TmMnB4 (Pbam)

The starting structure is Materials Project mp-1207706.

Method
VASP relaxed the atoms and the lattice in PBE, with PBE PAW potentials (B, Mn_pv, Tm_3), a 520 eV cutoff, Gaussian smearing of 0.1 eV and 5×3×8 k-points along the computed cell's own vectors. The spins are collinear and spin–orbit coupling is left out, so no moment has an orbital part. An atom's moment is the part within a sphere round it, so the atoms' moments needn't add up to the cell's. In a test, such moments on V to Ni lay typically 0.2 to 0.4 μB from measured ordered moments. In a test, a search of spin orders like the one below ended with antiparallel spins for three in four known antiferromagnets, and with parallel ones for seven in eight ferromagnets.

Computing times, on virtual CPUs of a shared Intel Xeon server
Method | k-points | Work | Runs | Total CPU time
PBE (VASP) | 5×3×8 | 1 cell of 24 atoms, relaxed | 4 | 2.2 h
A total includes any relaxation, mostly from another method's geometry, and further runs for band edges, spin states, other properties or references, whose cells and meshes can differ.

The 4f electrons of Tm are frozen in the core, as in Tm³⁺, so no computed moment includes theirs. By Hund's rules the free ion has 7 μB, from spin and orbit together, and a crystal's field can lower that. The PBE formation energy is against the pure elements, each relaxed by the same method, and has no fitted corrections. In a test on known compounds, such values lay typically 0.05 eV per atom from measured enthalpies, and over 0.18 in one case of ten. It doesn't show whether the crystal is stable against other compounds.

Structure
The crystal is orthorhombic, Pbam (No. 55), with a = 5.869 Å, b = 11.346 Å, c = 3.368 Å. These and the sites are of the conventional cell, and the computed one has 24 atoms.

Element | Site | Position | Spin moment in PBE, without the 4f electrons of Tm (μB)
B | 4h | 0.3873, 0.4533, 1/2 | −0.02
B | 4h | 0.3629, 0.0321, 1/2 | 0.00
B | 4h | 0.4752, 0.3083, 1/2 | −0.01
B | 4h | 0.2824, 0.1841, 1/2 | −0.01
Mn | 4g | 0.1280, 0.0841, 0 | 0.97
Tm | 4g | 0.1266, 0.3497, 0 | −0.04

Results
Net spin moment of the 24-atom cell, without the 4f electrons of Tm: PBE gives 3.65 μB
Formation energy: PBE gives −0.684 eV/atom
Volume: PBE gives 9.34 Å³ per atom

In PBE the state given has parallel spins, and no gap or one of under 0.1 eV. Its spins started with sizes of 4 μB on Mn. The crystal was first relaxed from a start with parallel spins, and two other patterns of signs were then tried at that geometry. The first state is the one given. The nearest other had antiparallel spins that cancel, and lay 8 meV per atom of Mn above it. So small a difference leaves the true order open. The relaxation kept the symmetry of the atoms and their starting spins. Any distortions of under 0.02 Å were then averaged out.